Relaxed structures: GaBr2

Films of GaBr2 with (001) faces were cut to different thicknesses. Each has the bulk's composition, and bare surfaces. The in-plane lattice was held at the bulk's, and all atoms relaxed.

GaBr2 (Pnna), relaxed in r2SCAN (VASP):
{"group": "Pnna", "cell": {"a": 7.635, "b": 10.041, "c": 10.192}, "sites": [["Br", "8e", 0.0033, 0.0426, 0.3137], ["Br", "8e", 0.1683, 0.6833, 0.4458], ["Ga", "4c", 0.25, 0, 0.1838], ["Ga", "4d", 0.1244, 0.25, 0.75]]}

GaBr2 (Pnna), relaxed in PBEsol (GPAW):
{"group": "Pnna", "cell": {"a": 7.447, "b": 9.822, "c": 9.98}, "sites": [["Br", "8e", 0.0049, 0.5434, 0.8141], ["Br", "8e", 0.1637, 0.6895, 0.4511], ["Ga", "4c", 0.25, 0, 0.1797], ["Ga", "4d", 0.1408, 0.25, 0.75]]}

The (001) surface of GaBr2 (Pnna), 5.0 Å film, relaxed in r2SCAN (VASP):
12
Lattice="7.6293 0 0 0 10.0228 0 0 0 17.0522" pbc="T T F"
Br 6.317 1.824 6.615
Br 5.127 8.199 6.615
Br 3.83 4.597 7.768
Br 7.614 5.426 7.768
Ga 5.722 0 7.972
Ga 0.815 2.506 8.526
Ga 3 7.517 8.526
Ga 5.722 5.011 9.08
Br 3.83 0.415 9.285
Br 7.614 9.608 9.285
Br 6.317 3.187 10.437
Br 5.127 6.836 10.437

The (001) surface of GaBr2 (Pnna), 5.0 Å film, relaxed in PBEsol (GPAW):
12
Lattice="7.4445 0 0 0 9.8189 0 0 0 17.0522" pbc="T T F"
Br 6.196 1.837 6.607
Br 4.971 7.982 6.607
Br 3.674 4.485 7.773
Br 0.048 5.334 7.773
Ga 5.583 0 7.962
Ga 0.859 2.455 8.526
Ga 2.864 7.364 8.526
Ga 5.583 4.909 9.09
Br 3.674 0.424 9.28
Br 0.048 9.394 9.28
Br 6.196 3.073 10.445
Br 4.971 6.746 10.445

The (001) surface of GaBr2 (Pnna), 10.0 Å film, relaxed in r2SCAN (VASP):
24
Lattice="7.6293 0 0 0 10.0228 0 0 0 22.0486" pbc="T T F"
Br 6.341 1.844 6.492
Br 5.103 8.179 6.492
Ga 5.722 0 7.795
Br 3.829 4.592 7.757
Br 7.615 5.431 7.757
Ga 0.868 2.491 8.502
Ga 2.947 7.532 8.502
Br 3.84 0.44 9.126
Ga 5.722 5.011 9.06
Br 7.603 9.583 9.126
Br 6.333 3.188 10.423
Br 5.111 6.835 10.423
Br 2.519 3.188 11.626
Br 1.296 6.835 11.626
Br 0.026 0.44 12.922
Br 3.789 9.583 12.922
Ga 1.907 5.011 12.989
Ga 4.683 2.491 13.546
Ga 6.761 7.532 13.546
Ga 1.907 0 14.254
Br 0.014 4.592 14.291
Br 3.8 5.431 14.291
Br 2.527 1.844 15.557
Br 1.288 8.179 15.557

The (001) surface of GaBr2 (Pnna), 10.0 Å film, relaxed in PBEsol (GPAW):
24
Lattice="7.4445 0 0 0 9.8189 0 0 0 22.0486" pbc="T T F"
Br 6.237 1.863 6.552
Br 4.93 7.955 6.552
Ga 5.583 0 7.833
Br 3.671 4.491 7.81
Br 0.051 5.328 7.81
Ga 0.927 2.446 8.595
Ga 2.795 7.373 8.595
Ga 5.583 4.909 9.117
Br 3.685 0.45 9.172
Br 0.038 9.369 9.172
Br 6.195 3.074 10.49
Br 4.972 6.745 10.49
Br 2.473 3.074 11.558
Br 1.25 6.745 11.558
Br 7.407 0.45 12.877
Ga 1.861 4.909 12.931
Br 3.76 9.369 12.877
Ga 4.649 2.446 13.454
Ga 6.517 7.373 13.454
Ga 1.861 0 14.216
Br 7.393 4.491 14.239
Br 3.773 5.328 14.239
Br 2.514 1.863 15.497
Br 1.208 7.955 15.497

The (001) surface of GaBr2 (Pnna), 15.0 Å film, relaxed in r2SCAN (VASP):
36
Lattice="7.6293 0 0 0 10.0228 0 0 0 27.045" pbc="T T F"
Br 6.333 1.846 6.439
Br 5.111 8.177 6.439
Ga 5.722 0 7.741
Br 3.831 4.592 7.708
Br 7.613 5.431 7.708
Ga 0.871 2.493 8.447
Ga 2.944 7.53 8.447
Ga 5.722 5.011 9.012
Br 3.842 0.435 9.077
Br 7.602 9.588 9.077
Br 6.335 3.187 10.374
Br 5.109 6.835 10.374
Br 2.534 3.174 11.523
Br 1.281 6.849 11.523
Ga 1.907 5.011 12.846
Br 0.025 0.433 12.876
Br 3.79 9.59 12.876
Ga 4.749 2.506 13.522
Ga 6.695 7.517 13.522
Ga 1.907 0 14.199
Br 0.025 4.579 14.168
Br 3.79 5.444 14.168
Br 2.534 1.838 15.522
Br 1.281 8.185 15.522
Br 6.335 1.824 16.671
Br 5.109 8.199 16.671
Ga 5.722 0 18.033
Br 3.842 4.576 17.968
Br 7.602 5.446 17.968
Ga 0.871 2.518 18.598
Ga 2.944 7.505 18.598
Br 3.831 0.419 19.337
Ga 5.722 5.011 19.304
Br 7.613 9.603 19.337
Br 6.333 3.166 20.606
Br 5.111 6.857 20.606

The (001) surface of GaBr2 (Pnna), 15.0 Å film, relaxed in PBEsol (GPAW):
36
Lattice="7.4445 0 0 0 9.8189 0 0 0 27.045" pbc="T T F"
Br 6.233 1.865 6.548
Br 4.934 7.954 6.548
Ga 5.583 0 7.827
Br 3.674 4.488 7.813
Br 0.049 5.331 7.813
Ga 0.937 2.449 8.592
Ga 2.785 7.37 8.592
Ga 5.583 4.909 9.123
Br 3.685 0.445 9.17
Br 0.037 9.374 9.17
Br 6.203 3.074 10.493
Br 4.963 6.745 10.493
Br 2.501 3.051 11.519
Br 1.221 6.768 11.519
Ga 1.861 4.909 12.83
Br 7.405 0.429 12.88
Br 3.762 9.389 12.88
Ga 4.739 2.455 13.522
Ga 6.427 7.364 13.522
Ga 1.861 0 14.215
Br 7.405 4.48 14.165
Br 3.762 5.339 14.165
Br 2.501 1.858 15.526
Br 1.221 7.961 15.526
Br 6.203 1.836 16.552
Br 4.963 7.983 16.552
Ga 5.583 0 17.922
Br 3.685 4.464 17.875
Br 0.037 5.355 17.875
Ga 0.937 2.461 18.453
Ga 2.785 7.358 18.453
Br 3.674 0.422 19.232
Ga 5.583 4.909 19.218
Br 0.049 9.397 19.232
Br 6.233 3.045 20.497
Br 4.934 6.774 20.497
